Trigonal InGa5Al2P8 from first principles

This crystal was derived from InGa5Al2As8 (R3m; itself made from GaAs by substitution) by replacing As by P.

r2SCAN: meta-GGA DFT (our DFT code), gave the structure
HSE06: hybrid DFT (our DFT code), at the r2SCAN geometry

Computing times, on virtual CPUs of a shared AMD EPYC server
Method | k-points | One run
r2SCAN (our DFT code) | 8×8×8 | 2.4 min on 2 CPUs
HSE06 (our DFT code) | 4×4×4 | 87 s on 4 CPUs
One run is the wall time to compute the 16-atom cell from scratch, at fixed geometry with those k-points, plus any analysis of its bands, orbitals and charges, which differs between methods.

The formation energy's elemental references include orthorhombic P. For the thermal conductivity, force constants were fitted to randomly displaced supercells, with k-meshes of their own, for the phonons' Boltzmann equation with three-phonon, four-phonon and isotope scattering. The crystal is perfect, ordered and at its 0 K volume, and conduction and scattering by electrons are left out. With r2SCAN or PBEsol, half of about 90 measured crystals came within a fifth and nine in ten within a factor of 2, not counting the softest and most anharmonic, for which no value is given. A random alloy can conduct several times less than an ordered one, and tens of times less if its masses differ widely. A learned potential lacks long-range dipole forces, and is typically 10 to 25% from DFT.

The crystal is trigonal (R3m). Its primitive cell in POSCAR format:
InGa5Al2P8
1.0
1.949 3.3757 0
-1.949 3.3757 0
0 -2.2505 25.5253
Al Ga P In
2 5 8 1
Direct
0.1236 0.1236 0.3708
0.6264 0.6264 0.8791
0.0008 0.0008 0.0024
0.375 0.375 0.125
0.7493 0.7493 0.2478
0.498 0.498 0.494
0.252 0.252 0.756
0.0316 0.0316 0.0948
0.4058 0.4058 0.2175
0.7802 0.7802 0.3406
0.1546 0.1546 0.4637
0.5287 0.5287 0.586
0.9086 0.9086 0.7257
0.283 0.283 0.8489
0.6573 0.6573 0.9719
0.8753 0.8753 0.6259

Method | Band gap (eV) | Formation energy (eV/atom) | Volume per atom (Å³) | Mean lattice thermal conductivity at 300 K (W/(m K))
r2SCAN | 1.46 | −0.544 | 20.99 | 34.8
HSE06 | 1.86 | n/a | n/a | n/a

In r2SCAN the gap is indirect; the valence edge is mainly P p. Local-orbital LDA in the program CP2K disagrees on the band gap, giving 0.94 eV. The tight-binding model GFN1-xTB disagrees on the volume per atom, giving 22.51 Å³.

At 0 K, r2SCAN finds no imaginary vibration at the zone centre.